Relaxed structures: Ga5P2Sb3

Films of Ga5P2Sb3 were cut with (010) or (100) faces. Each has the bulk's composition, and bare surfaces. Indices refer to the conventional cell of the ordered crystal (Imm2). On the cubic axes of the simpler crystal in which P and Sb aren't told apart, (010) is of the type {110} and (100) is of the type {110}. The in-plane lattice was held at the bulk's, and all atoms relaxed.

Ga5P2Sb3 (Imm2), relaxed in HSE06:
{"group": "Imm2", "cell": {"a": 4.145, "b": 20.7, "c": 5.867}, "sites": [["Ga", "2b", 0, 0.5, 0.0222], ["Ga", "4d", 0, 0.1004, 0.9716], ["Ga", "4d", 0, 0.311, 0.0175], ["P", "4d", 0, 0.4043, 0.2515], ["Sb", "2a", 0, 0, 0.2492], ["Sb", "4d", 0, 0.2006, 0.2487]]}

Ga5P2Sb3 (Imm2), relaxed in r2SCAN+D3(BJ)-ATM:
{"group": "Imm2", "cell": {"a": 4.123, "b": 20.586, "c": 5.835}, "sites": [["Ga", "2b", 0, 0.5, 0.0226], ["Ga", "4d", 0, 0.1003, 0.9711], ["Ga", "4d", 0, 0.3111, 0.0178], ["P", "4d", 0, 0.4044, 0.2516], ["Sb", "2a", 0, 0, 0.2493], ["Sb", "4d", 0, 0.2006, 0.2486]]}

The (010) surface of Ga5P2Sb3 (Imm2), 10.3 Å film, relaxed in HSE06:
10
Lattice="5.8674 0 0 0 4.1455 0 0 0 21.2754" pbc="T T F"
Sb 1.499 2.073 6.221
Ga 0.228 0 7.158
Ga 2.956 2.073 8.473
P 4.276 0 8.647
Ga 5.622 0 10.638
Sb 1.397 2.073 10.638
P 4.276 0 12.628
Ga 2.956 2.073 12.803
Ga 0.228 0 14.117
Sb 1.499 2.073 15.054

The (010) surface of Ga5P2Sb3 (Imm2), 10.3 Å film, relaxed in PBEsol:
10
Lattice="5.8361 0 0 0 4.1274 0 0 0 21.2754" pbc="T T F"
Sb 1.494 2.064 6.236
Ga 0.24 0 7.198
Ga 2.936 2.064 8.484
P 4.245 0 8.658
Ga 5.585 0 10.638
Sb 1.386 2.064 10.638
P 4.245 0 12.618
Ga 2.936 2.064 12.792
Ga 0.24 0 14.078
Sb 1.494 2.064 15.039

The (010) surface of Ga5P2Sb3 (Imm2), 10.3 Å film, relaxed in r2SCAN:
10
Lattice="5.8584 0 0 0 4.1406 0 0 0 21.2754" pbc="T T F"
Sb 1.495 2.07 6.227
Ga 0.228 0 7.163
Ga 2.953 2.07 8.478
P 4.271 0 8.648
Ga 5.612 0 10.638
Sb 1.394 2.07 10.638
P 4.271 0 12.627
Ga 2.953 2.07 12.797
Ga 0.228 0 14.112
Sb 1.495 2.07 15.048

The (010) surface of Ga5P2Sb3 (Imm2), 10.3 Å film, relaxed in r2SCAN+D3(BJ)-ATM:
10
Lattice="5.8351 0 0 0 4.1233 0 0 0 21.2754" pbc="T T F"
Sb 1.493 2.062 6.232
Ga 0.227 0 7.172
Ga 2.94 2.062 8.484
P 4.252 0 8.655
Ga 5.588 0 10.638
Sb 1.387 2.062 10.638
P 4.252 0 12.621
Ga 2.94 2.062 12.792
Ga 0.227 0 14.104
Sb 1.493 2.062 15.043

The (100) surface of Ga5P2Sb3 (Imm2), 8.3 Å film, relaxed in HSE06:
40
Lattice="5.8674 0 0 0 20.6997 0 0 0 19.1911" pbc="T T F"
Sb 1.448 6.138 6.073
Sb 1.495 10.35 6.083
Sb 1.448 14.562 6.073
P 1.418 1.94 6.493
P 1.418 18.76 6.493
Ga 2.568 3.907 6.955
Ga 2.77 8.224 6.991
Ga 2.77 12.476 6.991
Ga 2.568 16.793 6.955
Ga 2.583 0 7.052
Ga 5.865 10.35 8.302
Ga 0.065 6.383 8.358
Ga 0.065 14.316 8.358
P 4.548 8.335 8.538
P 4.548 12.365 8.538
Ga 0.328 2.069 8.597
Sb 4.544 4.135 8.64
Sb 4.544 16.565 8.64
Ga 0.328 18.631 8.597
Sb 4.554 0 8.74
Sb 1.621 10.35 10.451
Sb 1.611 6.215 10.551
Ga 3.261 8.281 10.594
Ga 3.261 12.419 10.594
Sb 1.611 14.485 10.551
P 1.614 2.015 10.653
P 1.614 18.685 10.653
Ga 2.998 3.967 10.833
Ga 2.998 16.733 10.833
Ga 2.931 0 10.889
Ga 5.517 10.35 12.139
Ga 5.704 2.126 12.2
Ga 5.502 6.443 12.236
Ga 5.502 14.256 12.236
Ga 5.704 18.574 12.2
P 4.352 8.41 12.698
P 4.352 12.29 12.698
Sb 4.429 0 13.108
Sb 4.381 4.212 13.118
Sb 4.381 16.488 13.118

The (100) surface of Ga5P2Sb3 (Imm2), 8.3 Å film, relaxed in PBEsol:
40
Lattice="5.8361 0 0 0 20.5987 0 0 0 19.1911" pbc="T T F"
Sb 1.434 6.109 6.088
Sb 1.48 10.299 6.108
Sb 1.434 14.49 6.088
P 1.401 1.927 6.484
P 1.401 18.671 6.484
Ga 2.543 3.884 6.977
Ga 2.743 8.182 7.031
Ga 2.743 12.416 7.031
Ga 2.543 16.715 6.977
Ga 2.566 0 7.063
Ga 5.834 10.299 8.322
Ga 0.075 6.366 8.373
Ga 0.075 14.232 8.373
Ga 0.341 2.064 8.593
Sb 4.529 4.122 8.637
P 4.529 8.299 8.557
P 4.529 12.3 8.557
Sb 4.529 16.477 8.637
Ga 0.341 18.535 8.593
Sb 4.539 0 8.737
Sb 1.621 10.299 10.455
P 1.611 2.001 10.635
Sb 1.611 6.178 10.554
Ga 3.259 8.236 10.598
Ga 3.259 12.363 10.598
Sb 1.611 14.421 10.554
P 1.611 18.598 10.635
Ga 2.993 3.933 10.818
Ga 2.993 16.666 10.818
Ga 2.916 0 10.869
Ga 5.484 10.299 12.128
Ga 5.661 2.117 12.16
Ga 5.461 6.415 12.214
Ga 5.461 14.183 12.214
Ga 5.661 18.482 12.16
P 4.319 8.372 12.707
P 4.319 12.227 12.707
Sb 4.398 0 13.083
Sb 4.352 4.19 13.103
Sb 4.352 16.408 13.103

The (100) surface of Ga5P2Sb3 (Imm2), 8.3 Å film, relaxed in r2SCAN:
40
Lattice="5.8584 0 0 0 20.669 0 0 0 19.1911" pbc="T T F"
Sb 1.443 6.131 6.082
Sb 1.492 10.335 6.099
Sb 1.443 14.538 6.082
P 1.415 1.937 6.496
P 1.415 18.732 6.496
Ga 2.577 0 7.044
Ga 2.56 3.899 6.952
Ga 2.769 8.212 6.997
Ga 2.769 12.457 6.997
Ga 2.56 16.77 6.952
Ga 5.854 10.335 8.319
Ga 0.067 6.379 8.37
Ga 0.067 14.29 8.37
P 4.541 8.323 8.542
P 4.541 12.346 8.542
Ga 0.329 2.067 8.597
Sb 4.538 4.13 8.628
Sb 4.538 16.539 8.628
Ga 0.329 18.602 8.597
Sb 4.548 0 8.726
Sb 1.618 10.335 10.466
P 1.612 2.011 10.649
Sb 1.609 6.204 10.563
Ga 3.258 8.268 10.594
Ga 3.258 12.401 10.594
Sb 1.609 14.465 10.563
P 1.612 18.658 10.649
Ga 2.996 3.956 10.821
Ga 2.996 16.713 10.821
Ga 2.925 0 10.872
Ga 5.506 10.335 12.148
Ga 5.698 2.123 12.194
Ga 5.489 6.435 12.239
Ga 5.489 14.234 12.239
Ga 5.698 18.546 12.194
P 4.344 8.397 12.695
P 4.344 12.272 12.695
Sb 4.421 0 13.092
Sb 4.373 4.204 13.109
Sb 4.373 16.466 13.109

The (100) surface of Ga5P2Sb3 (Imm2), 8.3 Å film, relaxed in r2SCAN+D3(BJ)-ATM:
40
Lattice="5.8351 0 0 0 20.5867 0 0 0 19.1911" pbc="T T F"
Sb 1.435 6.106 6.081
Sb 1.483 10.293 6.099
Sb 1.435 14.48 6.081
P 1.405 1.929 6.496
P 1.405 18.658 6.496
Ga 2.568 0 7.049
Ga 2.551 3.884 6.957
Ga 2.758 8.178 7.001
Ga 2.758 12.408 7.001
Ga 2.551 16.702 6.957
Ga 5.832 10.293 8.318
Ga 0.069 6.354 8.369
Ga 0.069 14.232 8.369
P 4.524 8.291 8.546
P 4.524 12.296 8.546
Ga 0.331 2.059 8.598
Sb 4.52 4.115 8.635
Sb 4.52 16.472 8.635
Ga 0.331 18.527 8.598
Sb 4.53 0 8.733
Sb 1.612 10.293 10.458
P 1.606 2.002 10.645
Sb 1.603 6.178 10.557
Ga 3.248 8.234 10.593
Ga 3.248 12.353 10.593
Sb 1.603 14.408 10.557
P 1.606 18.584 10.645
Ga 2.987 3.939 10.822
Ga 2.987 16.648 10.822
Ga 2.915 0 10.873
Ga 5.486 10.293 12.142
Ga 5.676 2.115 12.19
Ga 5.469 6.409 12.234
Ga 5.469 14.178 12.234
Ga 5.676 18.472 12.19
P 4.323 8.364 12.695
P 4.323 12.223 12.695
Sb 4.4 0 13.092
Sb 4.352 4.187 13.11
Sb 4.352 16.4 13.11
